Trigonal W3NbSi2C6 from first principles

This crystal was built from W3MoSi2C6 (P3m1; itself made from SiC by substitution) by replacing Mo by Nb.

We optimised the atoms and lattice with plane-wave r2SCAN, keeping the symmetry. For comparison we relaxed it with the hybrid HSE06, PBEsol and the machine-learned potential MACE-MPA-0.

Computing times, on virtual CPUs of a shared AMD EPYC server
Method | k-points | One run
r2SCAN | 12×12×2 | 66 s on 1 CPU
PBEsol | 12×12×2 | 41 s on 1 CPU
r2SCAN (second run) | 12×12×2 | 53 s on 1 CPU
HSE06 | 11×11×2 | 67 s on 4 CPUs
MACE-MPA-0 | n/a | under 1 s on 1 CPU
PBEsol+DMFT (w2dynamics) | 14×14×2 | not given
One run is the wall time to compute the 12-atom cell from scratch, at fixed geometry with those k-points, plus any analysis of its bands, orbitals and charges, which differs between methods. DMFT's k-points and times are for primitive cells, which can have fewer atoms, and one run covers its bands and all the iterations of its loop.

A machine-learned potential finds that this structure, once disturbed, distorts and gains at least 34 meV per atom. The formation energy's elemental references include diamond-cubic C. HSE06 tends to make a metal's bands too wide and its moments too large, so a GGA is often nearer to measurement. The density of states is a broadened average over interpolated bands, and can be 20% or more from the value at the Fermi level itself.

Property | r2SCAN | HSE06 | PBEsol | MACE-MPA-0
Formation energy (eV/atom) | 0.253 | 0.368 | 0.323 | 0.213
Volume per atom (Å³) | 12.19 | 12.04 | 12.03 | 12.14
Density of states within 0.4 eV of E_F (states/eV per atom) | 0.45 | 0.37 | 0.47 | n/a
Highest phonon at Γ (cm⁻¹) | 763 | n/a | 760 | 636

It has no band gap in r2SCAN. It has none in HSE06 either. Dynamical mean-field theory (PBEsol+DMFT in w2dynamics; U = 3 eV and J = 0.48 eV on Nb d) describes the paramagnet at 600 K. Such results depend on U and J. The paramagnet is a Fermi liquid. It has a mass enhancement of 1.0 and no large unscreened d moment.

At 0 K, r2SCAN finds no imaginary vibration at the zone centre, though PBEsol finds almost no stiffness against one strain. In r2SCAN it is unstable against its elements.

The crystal is trigonal (P3m1). Its primitive cell in extended XYZ format, in Å:
12
Lattice="3.1547 0 0 -1.5773 2.732 0 0 0 16.9673" pbc="T T T"
C 0 0 14.894
C 0 0 6.5
C 0 1.821 12.017
C 1.577 0.911 3.48
C 1.577 0.911 9.001
C 0 1.821 1.003
Si 0 1.821 2.907
Si 0 0 8.453
Nb 0 0 0.007
W 0 1.821 14.04
W 1.577 0.911 5.589
W 1.577 0.911 11.123